Relaxed structures: Ta2Nb3VN6

The amount of O in Ta2Nb3VN6 was varied, by putting it in place of one N atom (site 6 of 6) in cells of 36 and 12 atoms. In each cell the atoms and the lattice relaxed.

Ta2Nb3VN6 (P3m1), relaxed in r2SCAN (VASP):
{"group": "P3m1", "cell": {"a": 2.921, "c": 17.049}, "sites": [["N", "1c", "2/3", "1/3", 0.1619], ["N", "1c", "2/3", "1/3", 0.3324], ["N", "1c", "2/3", "1/3", 0.501], ["N", "1c", "2/3", "1/3", 0.6709], ["N", "1c", "2/3", "1/3", 0.8405], ["N", "1c", "2/3", "1/3", 0.9934], ["Nb", "1a", 0, 0, 0.2471], ["Nb", "1a", 0, 0, 0.5864], ["Nb", "1a", 0, 0, 0.7559], ["Ta", "1a", 0, 0, 0.0773], ["Ta", "1a", 0, 0, 0.4167], ["V", "1a", 0, 0, 0.9164]]}

O substituting for N (site 6 of 6) in Ta2Nb3VN6 (P3m1), 5.56% O, relaxed in r2SCAN (VASP):
{"group": "P31m", "cell": {"a": 5.061, "c": 17.066}, "sites": [["N", "1a", 0, 0, 0.162], ["N", "1a", 0, 0, 0.3325], ["N", "1a", 0, 0, 0.501], ["N", "1a", 0, 0, 0.6709], ["N", "1a", 0, 0, 0.9931], ["N", "2b", "1/3", "2/3", 0.162], ["N", "2b", "1/3", "2/3", 0.3325], ["N", "2b", "1/3", "2/3", 0.5009], ["N", "2b", "1/3", "2/3", 0.6712], ["N", "2b", "1/3", "2/3", 0.8401], ["N", "2b", "1/3", "2/3", 0.9938], ["Nb", "3c", 0, 0.3332, 0.586], ["Nb", "3c", 0, 0.3333, 0.2472], ["Nb", "3c", 0, 0.3358, 0.755], ["O", "1a", 0, 0, 0.839], ["Ta", "3c", 0, 0.3329, 0.0777], ["Ta", "3c", 0, 0.3334, 0.4166], ["V", "3c", 0, 0.3419, 0.9175]]}

O substituting for N (site 6 of 6) in Ta2Nb3VN6 (P3m1), 5.56% O, relaxed in PBEsol (VASP):
{"group": "P31m", "cell": {"a": 5.03, "c": 16.957}, "sites": [["N", "1a", 0, 0, 0.1621], ["N", "1a", 0, 0, 0.3324], ["N", "1a", 0, 0, 0.5013], ["N", "1a", 0, 0, 0.6709], ["N", "1a", 0, 0, 0.9927], ["N", "2b", "1/3", "2/3", 0.1622], ["N", "2b", "1/3", "2/3", 0.3323], ["N", "2b", "1/3", "2/3", 0.5013], ["N", "2b", "1/3", "2/3", 0.6712], ["N", "2b", "1/3", "2/3", 0.8402], ["N", "2b", "1/3", "2/3", 0.9934], ["Nb", "3c", 0, 0.3332, 0.5862], ["Nb", "3c", 0, 0.3333, 0.2472], ["Nb", "3c", 0, 0.3356, 0.7551], ["O", "1a", 0, 0, 0.8391], ["Ta", "3c", 0, 0.333, 0.0776], ["Ta", "3c", 0, 0.3333, 0.4167], ["V", "3c", 0, 0.3402, 0.9173]]}

O substituting for N (site 6 of 6) in Ta2Nb3VN6 (P3m1), 16.7% O, spin-polarized, relaxed in r2SCAN (VASP):
12
Lattice="2.5368 -0.0474 -1.4758 -2.5271 0 -1.459 -0.1598 17.2485 0.2768" pbc="T T T"
Nb -0.083 4.251 -2.787
Ta -0.108 1.357 -2.743
V -0.302 15.915 -2.408
O 0.837 14.287 -1.462
N 0.796 8.597 -1.39
N 0.822 11.507 -1.437
N 0.743 2.822 -1.299
N 0.769 5.726 -1.345
N 0.553 17.178 -0.97
Nb -0.012 12.951 0.008
Ta -0.066 7.186 0.102
Nb -0.039 10.075 0.055

O substituting for N (site 6 of 6) in Ta2Nb3VN6 (P3m1), 16.7% O, spin-polarized, relaxed in PBEsol (VASP):
12
Lattice="2.5206 -0.0405 -1.4676 -2.5099 0 -1.4491 -0.1367 17.109 0.2368" pbc="T T T"
Ta -0.092 1.344 -2.752
Nb -0.07 4.22 -2.789
V -0.255 15.773 -2.469
N 0.773 5.68 -1.352
N 0.796 8.54 -1.391
N 0.82 11.427 -1.432
O 0.829 14.203 -1.448
N 0.751 2.794 -1.313
N 0.588 17.017 -1.031
Nb -0.035 10.003 0.048
Nb -0.012 12.86 0.008
Ta -0.058 7.131 0.089
